Relaxed structures: Hf5Si3

In Hf5Si3, one Si atom in 12 was replaced by Be or Ru. All runs used one cell of 32 atoms, in which the atoms and the lattice relaxed.

Hf5Si3 (P63/mcm), relaxed in optPBE-vdW (VASP):
{"group": "P6_3/mcm", "cell": {"a": 7.906, "c": 5.519}, "sites": [["Hf", "4d", "1/3", "2/3", 0], ["Hf", "6g", 0, 0.2523, 0.75], ["Si", "6g", 0, 0.3902, 0.25]]}

Be substituting for Si in Hf5Si3 (P63/mcm), 1 in 12, relaxed in r2SCAN (our DFT code):
{"group": "Amm2", "cell": {"a": 10.986, "b": 13.558, "c": 7.855}, "sites": [["Be", "2a", 0, 0, 0.6105], ["Hf", "2a", 0, 0, 0.255], ["Hf", "2b", 0.5, 0, 0.253], ["Hf", "4c", 0.2498, 0, 0.7485], ["Hf", "4d", 0, 0.1231, 0.8717], ["Hf", "4e", 0.5, 0.1263, 0.8741], ["Hf", "8f", 0.1248, 0.1647, 0.5003], ["Hf", "8f", 0.2515, 0.1257, 0.1257], ["Hf", "8f", 0.3752, 0.1667, 0.5001], ["Si", "2b", 0.5, 0, 0.6097], ["Si", "4c", 0.249, 0, 0.3906], ["Si", "4d", 0, 0.1951, 0.1939], ["Si", "4e", 0.5, 0.1953, 0.1954], ["Si", "8f", 0.2491, 0.1953, 0.8048]]}

Be substituting for Si in Hf5Si3 (P63/mcm), 1 in 12, relaxed in PBEsol (our DFT code):
{"group": "Amm2", "cell": {"a": 10.905, "b": 13.483, "c": 7.809}, "sites": [["Be", "2a", 0, 0, 0.6101], ["Hf", "2a", 0, 0, 0.254], ["Hf", "2b", 0.5, 0, 0.252], ["Hf", "4c", 0.2497, 0, 0.7495], ["Hf", "4d", 0, 0.1227, 0.872], ["Hf", "4e", 0.5, 0.1258, 0.8745], ["Hf", "8f", 0.1246, 0.1644, 0.5004], ["Hf", "8f", 0.2512, 0.1253, 0.1252], ["Hf", "8f", 0.375, 0.1668, 0.5001], ["Si", "2b", 0.5, 0, 0.6087], ["Si", "4c", 0.2496, 0, 0.3912], ["Si", "4d", 0, 0.1956, 0.1942], ["Si", "4e", 0.5, 0.1957, 0.1959], ["Si", "8f", 0.2489, 0.1958, 0.8044]]}

Be substituting for Si in Hf5Si3 (P63/mcm), 1 in 12, relaxed in optPBE-vdW (VASP):
{"group": "Amm2", "cell": {"a": 11.06, "b": 13.635, "c": 7.896}, "sites": [["Be", "2a", 0, 0, 0.6107], ["Hf", "2a", 0, 0, 0.2551], ["Hf", "2b", 0.5, 0, 0.2524], ["Hf", "4c", 0.2494, 0, 0.7494], ["Hf", "4d", 0, 0.1224, 0.8711], ["Hf", "4e", 0.5, 0.1259, 0.8744], ["Hf", "8f", 0.1246, 0.1644, 0.5005], ["Hf", "8f", 0.2514, 0.1254, 0.1254], ["Hf", "8f", 0.3751, 0.1668, 0.5001], ["Si", "2b", 0.5, 0, 0.6099], ["Si", "4c", 0.2492, 0, 0.3904], ["Si", "4d", 0, 0.1949, 0.1932], ["Si", "4e", 0.5, 0.1952, 0.1954], ["Si", "8f", 0.249, 0.1952, 0.805]]}

Be substituting for Si in Hf5Si3 (P63/mcm), 1 in 12, relaxed in HSE12s (our DFT code):
{"group": "Amm2", "cell": {"a": 11.031, "b": 13.581, "c": 7.867}, "sites": [["Be", "2a", 0, 0, 0.6105], ["Hf", "2a", 0, 0, 0.2555], ["Hf", "2b", 0.5, 0, 0.2533], ["Hf", "4c", 0.2502, 0, 0.7484], ["Hf", "4d", 0, 0.1232, 0.8715], ["Hf", "4e", 0.5, 0.1264, 0.8739], ["Hf", "8f", 0.1249, 0.1648, 0.5002], ["Hf", "8f", 0.2516, 0.1259, 0.1259], ["Hf", "8f", 0.3753, 0.1668, 0.5001], ["Si", "2b", 0.5, 0, 0.6096], ["Si", "4c", 0.2491, 0, 0.3907], ["Si", "4d", 0, 0.1951, 0.194], ["Si", "4e", 0.5, 0.1953, 0.1955], ["Si", "8f", 0.2492, 0.1953, 0.8046]]}

Be substituting for Si in Hf5Si3 (P63/mcm), 1 in 12, relaxed in HSE06 (our DFT code):
{"group": "Amm2", "cell": {"a": 11.018, "b": 13.574, "c": 7.864}, "sites": [["Be", "2a", 0, 0, 0.6107], ["Hf", "2a", 0, 0, 0.2555], ["Hf", "2b", 0.5, 0, 0.2534], ["Hf", "4c", 0.2502, 0, 0.7484], ["Hf", "4d", 0, 0.1231, 0.8715], ["Hf", "4e", 0.5, 0.1264, 0.8739], ["Hf", "8f", 0.1249, 0.1647, 0.5002], ["Hf", "8f", 0.2517, 0.1259, 0.1259], ["Hf", "8f", 0.3753, 0.1668, 0.5001], ["Si", "2b", 0.5, 0, 0.6096], ["Si", "4c", 0.2492, 0, 0.3907], ["Si", "4d", 0, 0.1951, 0.1939], ["Si", "4e", 0.5, 0.1953, 0.1955], ["Si", "8f", 0.2491, 0.1953, 0.8046]]}

Ru substituting for Si in Hf5Si3 (P63/mcm), 1 in 12, relaxed in r2SCAN (our DFT code):
{"group": "Amm2", "cell": {"a": 11.032, "b": 13.58, "c": 7.872}, "sites": [["Hf", "2a", 0, 0, 0.2495], ["Hf", "2b", 0.5, 0, 0.2431], ["Hf", "4c", 0.2482, 0, 0.7484], ["Hf", "4d", 0, 0.1271, 0.8749], ["Hf", "4e", 0.5, 0.122, 0.8735], ["Hf", "8f", 0.125, 0.1638, 0.4987], ["Hf", "8f", 0.2463, 0.1243, 0.1273], ["Hf", "8f", 0.3746, 0.1676, 0.5036], ["Ru", "2b", 0.5, 0, 0.588], ["Si", "2a", 0, 0, 0.6122], ["Si", "4c", 0.2633, 0, 0.3948], ["Si", "4d", 0, 0.1957, 0.1947], ["Si", "4e", 0.5, 0.1947, 0.1953], ["Si", "8f", 0.2477, 0.1954, 0.8063]]}

Ru substituting for Si in Hf5Si3 (P63/mcm), 1 in 12, relaxed in PBEsol (our DFT code):
{"group": "Amm2", "cell": {"a": 10.935, "b": 13.515, "c": 7.823}, "sites": [["Hf", "2a", 0, 0, 0.2402], ["Hf", "2b", 0.5, 0, 0.2492], ["Hf", "4c", 0.2519, 0, 0.7495], ["Hf", "4d", 0, 0.1217, 0.874], ["Hf", "4e", 0.5, 0.1267, 0.8753], ["Hf", "8f", 0.1253, 0.1671, 0.5035], ["Hf", "8f", 0.2532, 0.1241, 0.1269], ["Hf", "8f", 0.3748, 0.1642, 0.4989], ["Ru", "2a", 0, 0, 0.588], ["Si", "2b", 0.5, 0, 0.611], ["Si", "4c", 0.2382, 0, 0.3952], ["Si", "4d", 0, 0.1953, 0.1957], ["Si", "4e", 0.5, 0.196, 0.1953], ["Si", "8f", 0.2517, 0.1958, 0.806]]}

Ru substituting for Si in Hf5Si3 (P63/mcm), 1 in 12, relaxed in optPBE-vdW (VASP):
{"group": "Amm2", "cell": {"a": 11.101, "b": 13.666, "c": 7.91}, "sites": [["Hf", "2a", 0, 0, 0.2417], ["Hf", "2b", 0.5, 0, 0.2485], ["Hf", "4c", 0.2516, 0, 0.7494], ["Hf", "4d", 0, 0.1214, 0.8735], ["Hf", "4e", 0.5, 0.1268, 0.875], ["Hf", "8f", 0.1255, 0.1673, 0.5036], ["Hf", "8f", 0.2538, 0.124, 0.1271], ["Hf", "8f", 0.3749, 0.1642, 0.4987], ["Ru", "2a", 0, 0, 0.5908], ["Si", "2b", 0.5, 0, 0.6119], ["Si", "4c", 0.2383, 0, 0.3943], ["Si", "4d", 0, 0.1946, 0.1951], ["Si", "4e", 0.5, 0.1955, 0.1945], ["Si", "8f", 0.2517, 0.1952, 0.8065]]}

Ru substituting for Si in Hf5Si3 (P63/mcm), 1 in 12, relaxed in HSE12s (our DFT code):
{"group": "Amm2", "cell": {"a": 11.093, "b": 13.574, "c": 7.889}, "sites": [["Hf", "2a", 0, 0, 0.2459], ["Hf", "2b", 0.5, 0, 0.2493], ["Hf", "4c", 0.2525, 0, 0.7475], ["Hf", "4d", 0, 0.1221, 0.8738], ["Hf", "4e", 0.5, 0.1272, 0.8748], ["Hf", "8f", 0.1253, 0.1668, 0.5046], ["Hf", "8f", 0.2538, 0.1242, 0.1272], ["Hf", "8f", 0.3749, 0.1632, 0.4986], ["Ru", "2a", 0, 0, 0.5841], ["Si", "2b", 0.5, 0, 0.6125], ["Si", "4c", 0.236, 0, 0.3946], ["Si", "4d", 0, 0.1949, 0.1954], ["Si", "4e", 0.5, 0.1957, 0.1946], ["Si", "8f", 0.2525, 0.1955, 0.8063]]}

Ru substituting for Si in Hf5Si3 (P63/mcm), 1 in 12, relaxed in HSE06 (our DFT code):
{"group": "Amm2", "cell": {"a": 11.081, "b": 13.569, "c": 7.888}, "sites": [["Hf", "2a", 0, 0, 0.2454], ["Hf", "2b", 0.5, 0, 0.2491], ["Hf", "4c", 0.2524, 0, 0.7474], ["Hf", "4d", 0, 0.122, 0.8739], ["Hf", "4e", 0.5, 0.1273, 0.8748], ["Hf", "8f", 0.1253, 0.167, 0.5046], ["Hf", "8f", 0.254, 0.1241, 0.1273], ["Hf", "8f", 0.3749, 0.1631, 0.4984], ["Ru", "2a", 0, 0, 0.5852], ["Si", "2b", 0.5, 0, 0.6126], ["Si", "4c", 0.2359, 0, 0.3945], ["Si", "4d", 0, 0.1949, 0.1955], ["Si", "4e", 0.5, 0.1958, 0.1944], ["Si", "8f", 0.2526, 0.1955, 0.8064]]}
